Crystal record: LaYHgZn (F-43m)

This crystal was derived from LaYAgZn (F-43m) by replacing Ag by Hg.

How was it computed?
Our DFT code relaxed the cell in r2SCAN, with our DFT code's soft PAW datasets, plane waves to 500 eV, Gaussian smearing of 0.1 eV. A copy was also relaxed with the hybrid HSE06 (our DFT code), PBEsol (VASP) and PBEsol+SOC (our DFT code).

Computing times, on virtual CPUs of a shared AMD EPYC server
Method | k-points | One run
r2SCAN (our DFT code) | 8×8×8 | 25 s on 1 CPU
r2SCAN (GPAW) | 8×8×8 | not given
PBEsol (VASP) | 8×8×8 | not given
PBEsol+SOC (our DFT code) | 8×8×8 | 26 s on 1 CPU
mBEEF (VASP) | 8×8×8 | not given
MS2 (GPAW) | 8×8×8 | not given
HSE06 (our DFT code) | 7×7×7 | 36 s on 4 CPUs
One run is the wall time to compute the 4-atom cell from scratch, at fixed geometry with those k-points, plus any analysis of its bands, orbitals and charges, which differs between methods.

The Fermi velocity is from interpolated bands, which at times puts it 10 to 20% too low. HSE06 tends to make a metal's bands too wide and its moments too large, so a GGA is often nearer to measurement. The density of states is a broadened average over interpolated bands, and can be 20% or more from the value at the Fermi level itself.

Where are the atoms?
The crystal is cubic (F-43m). Its primitive cell in POSCAR format:
LaYHgZn
1.0
0 3.7521 3.7521
3.7521 0 3.7521
3.7521 3.7521 0
Zn Y Hg La
1 1 1 1
Direct
0.25 0.25 0.25
0.5 0.5 0.5
0.75 0.75 0.75
0 0 0

What does the calculation predict?
Property | Method and value
Formation energy (eV/atom) | r2SCAN gives −0.439, HSE06 gives −0.462, PBEsol gives −0.413, PBEsol+SOC gives −0.445
Volume per atom (Å³) | r2SCAN gives 26.41, HSE06 gives 26.80, PBEsol gives 25.29, PBEsol+SOC gives 25.15
Bulk modulus (GPa) | HSE06 gives 58, PBEsol+SOC gives 63
Density of states at E_F (states/eV per atom) | r2SCAN gives 1.13, HSE06 gives 0.88, PBEsol gives 1.32, PBEsol+SOC gives 1.31
Shear modulus (GPa) | HSE06 gives 26, PBEsol+SOC gives 20
Debye temperature from elasticity (K) | HSE06 gives 206, PBEsol+SOC gives 179
Highest phonon at Γ (cm⁻¹) | r2SCAN gives 125, HSE06 gives 127, PBEsol gives 130, PBEsol+SOC gives 130
Mean Fermi velocity (10⁵ m/s) | r2SCAN gives 2.6, HSE06 gives 3.4, PBEsol gives 2.3, PBEsol+SOC gives 2.2

It has no band gap in r2SCAN. It has none in HSE06 either.

What is known of its stability?
At 0 K, r2SCAN finds no imaginary vibration at the zone centre.